Crystal record: Fe2Ni12InGa (I4/mmm)

This crystal was modelled from FeNi6Ga (P4/mmm) by replacing 50% of the Ga by Al in an ordered pattern, then replacing Al by In.

Quantum ESPRESSO relaxed the cell in PBEsol, with GBRV 1.5 ultrasoft PBEsol pseudopotentials, cutoffs of 60 Ry for the orbitals and 480 Ry for the density, and Gaussian smearing of 0.1 eV. That geometry also served for r2SCAN (VASP). A copy was also relaxed with the machine-learned potential PET-OMat-S.

Computing times, on virtual CPUs of a shared Intel Xeon server
Method | k-points | One run
PBEsol (Quantum ESPRESSO) | 6×6×6 | 12 min on 16 CPUs
r2SCAN (VASP) | 6×6×6 | not given
PET-OMat-S | n/a | under 1 s on 1 CPU
PBEsol+DMFT (w2dynamics) | 8×8×8 | not given
One run is the wall time to compute the 16-atom cell from scratch, at fixed geometry with those k-points, plus any analysis of its bands, orbitals and charges, which differs between methods. DMFT's k-points and times are for primitive cells, which can have fewer atoms, and one run covers its bands and all the iterations of its loop.

The density of states is a broadened average over interpolated bands, and can be 20% or more from the value at the Fermi level itself. The spins were started parallel, and another order may lie lower.

The crystal is tetragonal (I4/mmm). Its primitive cell in POSCAR format:
Fe2Ni12InGa
1.0
-3.5597 3.5597 0
-3.5597 -3.5597 0
3.5597 0 7.0416
Fe Ni In Ga
2 12 1 1
Direct
0.0028 0.0028 0.0057
0.4972 0.4972 0.9943
0 0.5 0
0.5 0 0
0.25 0.75 0.5
0.75 0.25 0.5
0.3741 0.8638 0.2379
0.8638 0.3741 0.2379
0.6362 0.1259 0.7621
0.1259 0.6362 0.7621
0.8638 0.8638 0.2379
0.3741 0.3741 0.2379
0.1259 0.1259 0.7621
0.6362 0.6362 0.7621
0.25 0.25 0.5
0.75 0.75 0.5

Property | Method and value
Formation energy (eV/atom) | PBEsol gives −0.131, PET-OMat-S gives −0.120
Spin moment per atom (μB) | PBEsol gives 0.69, r2SCAN gives 0.78
Volume per atom (Å³) | PBEsol gives 11.15, PET-OMat-S gives 11.60
Bulk modulus (GPa) | PET-OMat-S gives 176
Density of states within 0.4 eV of E_F (states/eV per atom) | PBEsol gives 0.82, r2SCAN gives 0.58

It has no band gap in PBEsol, and the states at the Fermi level are mainly Ni d. Dynamical mean-field theory (PBEsol+DMFT in w2dynamics; U = 6.6 eV and J = 0.82 eV on Fe d; U = 8.5 eV and J = 0.93 eV on Ni d) describes the paramagnet at 600 K. Such results depend on U and J. The paramagnet is a bad metal, in which d electrons of Fe scatter too strongly to form quasiparticles, so it has no mass enhancement. It has unscreened d moments of up to 2.5 μB.

At 0 K, PET-OMat-S finds no imaginary vibration in a supercell of 64 atoms.